Computed properties of Na2LiAg2AuC6 (C2)

This crystal was built from LiAgC2 (P-6m2) by replacing 66.7% of the Li by Na in an ordered pattern, then replacing 33.3% of the Ag by Au in an ordered pattern.

Our DFT code relaxed the cell in r2SCAN, with our DFT code's soft PAW datasets, plane waves to 500 eV, Gaussian smearing of 0.02 eV. A copy was also relaxed with the hybrid HSE06 (our DFT code) and PBEsol (our DFT code).

Computing times, on virtual CPUs of a shared AMD EPYC server
Method | k-points | One run
r2SCAN (our DFT code) | 4×4×4 | 82 s on 1 CPU
PBEsol (our DFT code) | 4×4×4 | 47 s on 1 CPU
r2SCAN+D4 (our DFT code) | 4×4×4 | 2 min on 1 CPU
HSE06 (our DFT code) | 3×3×3 | 2.2 min on 1 CPU
HISS (our DFT code) | 3×3×3 | 2.2 min on 1 CPU
One run is the wall time to compute the 12-atom cell from scratch, at fixed geometry with those k-points, plus any analysis of its bands, orbitals and charges, which differs between methods. Semilocal runs correct the energies, forces and stresses of HSE06 (our DFT code) and HISS (our DFT code) for a coarse k-mesh, and a single run's time leaves them out.

The formation energy's elemental references include diamond-cubic C. The HSE06 k-mesh is coarse, which can put its gap about 0.05 eV off.

The crystal is monoclinic (C2). Its primitive cell in extended XYZ format, in Å:
12
Lattice="3.596 2.0426 -5.2424 0 -4.1725 -5.2772 -3.596 2.0426 -5.2424" pbc="T T T"
Li 3.577 2.043 -5.242
Na 0.003 -0.031 -5.46
Na 0.003 -0.056 -10.302
C -2.539 0.109 -5.906
C 1.148 -2.315 -5.847
C 1.386 2.109 -5.859
C -2.539 -0.196 -9.856
C 1.386 -2.196 -9.903
C 1.148 2.228 -9.915
Au -2.586 -0.044 -7.881
Ag 1.304 -2.339 -7.876
Ag 1.304 2.252 -7.886

At 0 K, r2SCAN finds no imaginary vibration at the zone centre. In r2SCAN it is unstable against its elements.

Band gap (eV): r2SCAN gives 2.24, HSE06 gives 3.18, PBEsol gives 1.93
Formation energy (eV/atom): r2SCAN gives 0.272, HSE06 gives 0.328, PBEsol gives 0.439
Volume per atom (Å³): r2SCAN gives 19.57, HSE06 gives 20.35, PBEsol gives 19.45
Mean static permittivity: r2SCAN gives 5.5, PBEsol gives 5.9

In r2SCAN the gap is indirect; the valence edge is mainly Ag d and Ag s; the conduction edge is mainly C p and Ag p. BLYP in the program VASP disagrees on the formation energy, giving −0.018 eV/atom. VdW-DF2 in the program VASP disagrees on the formation energy, giving −0.014 eV/atom.